Relaxed structures: InGaS3

In InGaS3, every In atom was replaced by Al or Sb. Each began in the structure of InGaS3, and the atoms and the lattice relaxed within its symmetry.

InGaS3 (R3m), unstable to distortion according to a learned potential, relaxed in HSE06+D3 (VASP):
{"group": "R3m", "cell": {"a": 3.652, "c": 26.863}, "sites": [["Ga", "3a", 0, 0, 0.6006], ["In", "3a", 0, 0, 0.3968], ["S", "3a", 0, 0, 0.2279], ["S", "3a", 0, 0, 0.7782], ["S", "3a", 0, 0, 0.9964]]}

InGaS3 (R3m), unstable to distortion according to a learned potential, relaxed in r2SCAN+rVV10 (VASP):
{"group": "R3m", "cell": {"a": 3.663, "c": 26.572}, "sites": [["Ga", "3a", 0, 0, 0.4004], ["In", "3a", 0, 0, 0.6024], ["S", "3a", 0, 0, 0.0035], ["S", "3a", 0, 0, 0.2198], ["S", "3a", 0, 0, 0.7739]]}

AlGaS3 (R3m), unstable to distortion according to a learned potential, relaxed in rev-vdW-DF2 (VASP):
{"group": "R3m", "cell": {"a": 3.519, "c": 26.028}, "sites": [["Al", "3a", 0, 0, 0.602], ["Ga", "3a", 0, 0, 0.3988], ["S", "3a", 0, 0, 0.2253], ["S", "3a", 0, 0, 0.7762], ["S", "3a", 0, 0, 0.9977]]}

AlGaS3 (R3m), unstable to distortion according to a learned potential, relaxed in r2SCAN+D3(BJ) (VASP):
{"group": "R3m", "cell": {"a": 3.494, "c": 26.153}, "sites": [["Al", "3a", 0, 0, 0.6026], ["Ga", "3a", 0, 0, 0.398], ["S", "3a", 0, 0, 0.2268], ["S", "3a", 0, 0, 0.7745], ["S", "3a", 0, 0, 0.998]]}

AlGaS3 (R3m), unstable to distortion according to a learned potential, relaxed in r2SCAN+rVV10 (VASP):
{"group": "R3m", "cell": {"a": 3.501, "c": 26.283}, "sites": [["Al", "3a", 0, 0, 0.6027], ["Ga", "3a", 0, 0, 0.3978], ["S", "3a", 0, 0, 0.2271], ["S", "3a", 0, 0, 0.7742], ["S", "3a", 0, 0, 0.9981]]}

SbGaS3 (R3m), relaxed in rev-vdW-DF2 (VASP):
{"group": "R3m", "cell": {"a": 3.728, "c": 26.843}, "sites": [["Ga", "3a", 0, 0, 0.5997], ["S", "3a", 0, 0, 0.2253], ["S", "3a", 0, 0, 0.7859], ["S", "3a", 0, 0, 0.9929], ["Sb", "3a", 0, 0, 0.3961]]}

SbGaS3 (R3m), relaxed in r2SCAN+D3(BJ) (VASP):
{"group": "R3m", "cell": {"a": 3.698, "c": 26.989}, "sites": [["Ga", "3a", 0, 0, 0.6004], ["S", "3a", 0, 0, 0.227], ["S", "3a", 0, 0, 0.7841], ["S", "3a", 0, 0, 0.993], ["Sb", "3a", 0, 0, 0.3954]]}

SbGaS3 (R3m), relaxed in r2SCAN+rVV10 (VASP):
{"group": "R3m", "cell": {"a": 3.704, "c": 27.124}, "sites": [["Ga", "3a", 0, 0, 0.3993], ["S", "3a", 0, 0, 0.007], ["S", "3a", 0, 0, 0.2162], ["S", "3a", 0, 0, 0.7727], ["Sb", "3a", 0, 0, 0.6048]]}
